Relaxed structures: CsHIF7

In CsHIF7, one Cs atom in 4 was replaced by K or Tl. All runs used one cell of 40 atoms, in which the atoms and the lattice relaxed.

CsHIF7 (P-1), relaxed in HSE06:
{"group": "P-1", "cell": {"a": 5.579, "b": 8.4, "c": 8.71, "alpha": 69.86, "beta": 72.03, "gamma": 88.64}, "sites": [["Cs", "2i", 0.0868, 0.3301, 0.761], ["F", "2i", 0.1735, 0.0213, 0.2639], ["F", "2i", 0.2194, 0.3047, 0.3242], ["F", "2i", 0.2775, 0.6676, 0.8276], ["F", "2i", 0.3023, 0.6276, 0.4209], ["F", "2i", 0.3155, 0.9493, 0.8901], ["F", "2i", 0.4183, 0.2786, 0.0453], ["F", "2i", 0.4837, 0.8504, 0.4612], ["H", "2i", 0.3702, 0.7246, 0.4424], ["I", "2i", 0.4545, 0.153, 0.2574]]}

K substituting for Cs in CsHIF7 (P-1), 1 in 4, relaxed in HSE06:
40
Lattice="2.8421 -2.926 7.6373 -2.8951 5.3349 7.6856 -5.3325 -8.415 0.0988" pbc="T T T"
I -2.187 -2.008 1.97
K -5.129 -6.735 2.188
F -3.267 -3.484 2.475
F -2.675 -6.581 3.201
F -1.433 -0.046 3.532
F -1.08 -2.824 4.118
F -5.447 -4.976 4.224
H -5.947 -4.107 4.194
H -0.43 -3.963 4.288
F -4.623 -7.841 5.311
F 1.196 -1.996 5.602
I -0.381 -0.914 5.714
F -4.492 -2.142 5.829
Cs -2.886 -5.032 5.858
F -1.513 -7.911 6.409
F -1.685 0.324 6.405
F -1.234 -2.234 6.833
F -6.923 -2.185 7.084
F 0.385 -0.52 7.349
F -5.223 -0.505 7.447
F -0.12 -5.317 7.969
F -5.769 -5.527 8.126
F 1.505 -3.607 8.476
F -4.135 -3.82 8.614
F -3.796 2.083 8.95
F -3.712 -6.362 9.086
Cs -2.594 -0.997 9.517
F -0.924 -3.854 9.728
I -4.995 -5.118 9.762
F -6.579 -4.018 9.839
F -0.764 1.833 10.184
F 0.112 -1.065 10.831
H 0.61 -1.909 11.014
H -5.066 -2.089 11.11
F -4.319 -3.152 11.326
F -3.857 -5.935 11.896
F -2.914 0.474 12.155
F -2.04 -2.535 12.86
I -3.186 -3.917 13.49
Cs -0.193 0.387 13.472

K substituting for Cs in CsHIF7 (P-1), 1 in 4, relaxed in PBEsol:
40
Lattice="2.8392 -2.905 7.5057 -2.7274 5.2738 7.4831 -5.1269 -8.2976 0.0444" pbc="T T T"
K -4.942 -6.322 1.908
I -2.118 -1.988 1.929
F -3.159 -3.529 2.456
F -2.539 -6.461 3.043
F -1.439 -0.162 3.517
F -0.938 -2.753 3.972
H -5.671 -3.98 4.082
F -5.218 -4.888 4.158
H -0.34 -3.917 4.171
F -4.376 -7.667 5.08
F 1.366 -1.978 5.368
F -4.15 -2.076 5.517
I -0.27 -0.935 5.558
Cs -2.721 -5.028 5.767
F -1.63 0.26 6.304
F -1.479 -7.883 6.39
F -1.079 -2.327 6.678
F -6.566 -2.269 6.872
F 0.534 -0.537 7.214
F -4.895 -0.494 7.26
F -0.088 -5.279 7.776
F -5.494 -5.469 7.866
F 1.533 -3.497 8.315
F -3.889 -3.669 8.388
F -3.511 2.07 8.659
F -3.367 -6.252 8.846
Cs -2.348 -0.964 9.251
I -4.726 -5.028 9.534
F -6.359 -3.969 9.641
F -0.906 -3.838 9.624
F -0.653 1.738 10.037
F 0.385 -1.029 10.487
H -4.829 -2.063 10.804
H 0.761 -1.933 10.761
F -4.128 -3.164 11.092
F -3.553 -5.761 11.602
F -2.704 0.429 11.873
F -1.838 -2.395 12.51
I -2.908 -3.878 13.156
Cs -0.047 0.308 13.2

K substituting for Cs in CsHIF7 (P-1), 1 in 4, relaxed in r2SCAN:
40
Lattice="2.8718 -2.8876 7.4989 -2.6493 5.2419 7.4348 -4.9764 -8.1742 -0.0063" pbc="T T T"
K -4.814 -6.221 1.731
I -2.102 -1.949 1.905
F -3.135 -3.493 2.377
F -2.459 -6.315 2.952
F -1.39 -0.077 3.514
F -0.883 -2.793 3.935
F -5.034 -4.863 4.042
H -5.462 -3.964 3.971
H -0.264 -3.948 4.161
F -4.109 -7.532 5
F 1.519 -1.948 5.288
F -3.932 -1.976 5.432
I -0.123 -0.928 5.504
Cs -2.6 -4.939 5.765
F -1.453 0.242 6.299
F -1.326 -7.837 6.442
F -0.873 -2.324 6.638
F -6.294 -2.254 6.799
F 0.709 -0.544 7.134
F -4.691 -0.46 7.19
F -0.019 -5.204 7.747
F -5.416 -5.368 7.88
F -3.85 -3.561 8.336
F 1.559 -3.433 8.297
F -3.426 2.099 8.577
F -3.275 -6.118 8.768
Cs -2.236 -0.929 9.166
I -4.609 -4.921 9.511
F -0.864 -3.804 9.579
F -6.249 -3.889 9.651
F -0.645 1.713 10.067
F 0.485 -0.968 10.354
H -4.672 -1.912 10.71
H 0.857 -1.842 10.681
F -3.946 -2.999 11.053
F -3.304 -5.704 11.516
F -2.546 0.391 11.843
F -1.634 -2.302 12.488
I -2.675 -3.806 13.09
Cs 0.104 0.285 13.156

Tl substituting for Cs in CsHIF7 (P-1), 1 in 4, relaxed in HSE06:
40
Lattice="2.8408 -2.8905 7.7196 -2.9581 5.3839 7.8364 -5.3237 -8.3849 0.0676" pbc="T T T"
I -2.244 -2.019 2.03
Tl -5.148 -6.439 2.212
F -3.327 -3.47 2.617
F -2.656 -6.518 3.301
F -1.455 -0.007 3.546
F -1.098 -2.788 4.186
H -5.979 -4.022 4.331
H -0.427 -3.92 4.329
F -5.479 -4.906 4.439
F -4.646 -7.785 5.351
F 1.134 -1.965 5.704
F -4.444 -2.059 5.799
I -0.434 -0.873 5.781
Cs -2.848 -5.006 5.969
F -1.476 -7.955 6.421
F -1.741 0.38 6.442
F -1.304 -2.179 6.901
F -6.848 -2.234 7.045
F 0.308 -0.466 7.424
F -5.214 -0.509 7.488
F -0.221 -5.365 8.15
F -5.771 -5.445 8.207
F 1.42 -3.648 8.548
F -4.155 -3.721 8.697
F -3.712 -6.264 9.17
F -3.936 2.088 9.187
Cs -2.615 -0.91 9.677
I -5.007 -5.02 9.842
F -6.588 -3.938 9.913
F -0.97 -3.809 9.854
F -0.777 1.895 10.301
F 0.043 -1.004 11.063
H 0.565 -1.847 11.184
H -5.102 -2.003 11.289
F -4.362 -3.051 11.419
F -3.853 -5.84 12.003
F -2.954 0.572 12.33
F -2.071 -2.399 13.023
I -3.169 -3.848 13.599
Cs -0.258 0.467 13.697

Tl substituting for Cs in CsHIF7 (P-1), 1 in 4, relaxed in PBEsol:
40
Lattice="2.861 -2.8643 7.5839 -2.7468 5.3075 7.6029 -5.1351 -8.2695 -0.0013" pbc="T T T"
Tl -4.893 -6.196 2.024
I -2.163 -1.995 1.965
F -3.213 -3.529 2.523
F -2.46 -6.379 3.138
F -1.473 -0.15 3.524
F -0.973 -2.735 4.022
H -5.698 -3.923 4.152
H -0.341 -3.888 4.205
F -5.238 -4.838 4.297
F -4.407 -7.625 5.031
F 1.32 -1.959 5.421
F -4.116 -2.037 5.506
I -0.306 -0.903 5.594
Cs -2.691 -4.992 5.859
F -1.66 0.313 6.321
F -1.423 -7.867 6.358
F -1.114 -2.275 6.739
F -6.522 -2.285 6.833
F 0.501 -0.474 7.236
F -4.881 -0.493 7.281
F -5.505 -5.373 7.939
F -0.12 -5.286 7.902
F 1.502 -3.5 8.397
F -3.886 -3.582 8.454
F -3.575 2.084 8.833
F -3.375 -6.169 8.9
Cs -2.32 -0.873 9.364
I -4.722 -4.937 9.6
F -6.343 -3.866 9.718
F -0.922 -3.79 9.715
F -0.65 1.81 10.157
F 0.35 -0.955 10.706
H 0.74 -1.873 10.915
H -4.777 -1.983 10.959
F -4.104 -3.083 11.167
F -3.527 -5.688 11.664
F -2.699 0.502 12.018
F -1.801 -2.308 12.628
I -2.86 -3.813 13.245
Cs -0.073 0.388 13.403

Tl substituting for Cs in CsHIF7 (P-1), 1 in 4, relaxed in r2SCAN:
40
Lattice="2.9042 -2.8375 7.5963 -2.6502 5.2982 7.5786 -4.9767 -8.1575 -0.0773" pbc="T T T"
Tl -4.747 -6.106 1.85
I -2.161 -1.951 1.967
F -3.195 -3.487 2.493
F -2.346 -6.225 3.045
F -1.408 -0.055 3.521
F -0.898 -2.769 3.99
H -5.496 -3.915 4.059
F -5.063 -4.823 4.207
H -0.257 -3.924 4.189
F -4.113 -7.502 4.92
F 1.483 -1.927 5.337
F -3.854 -1.942 5.378
I -0.145 -0.892 5.543
Cs -2.57 -4.913 5.847
F -1.465 0.305 6.323
F -1.196 -7.794 6.354
F -0.89 -2.265 6.706
F -6.198 -2.23 6.748
F 0.697 -0.474 7.155
F -4.597 -0.436 7.156
F -0.083 -5.2 7.934
F -5.414 -5.261 7.964
F -3.824 -3.47 8.407
F 1.506 -3.424 8.41
F -3.271 -6.032 8.829
F -3.498 2.14 8.779
Cs -2.178 -0.819 9.277
I -4.585 -4.822 9.586
F -6.209 -3.773 9.741
F -0.881 -3.74 9.74
F -0.635 1.81 10.223
F 0.453 -0.864 10.647
H -4.57 -1.812 10.881
H 0.839 -1.758 10.893
F -3.891 -2.908 11.124
F -3.265 -5.632 11.589
F -2.522 0.477 12
F -1.525 -2.21 12.558
I -2.561 -3.718 13.159
Cs 0.078 0.406 13.42
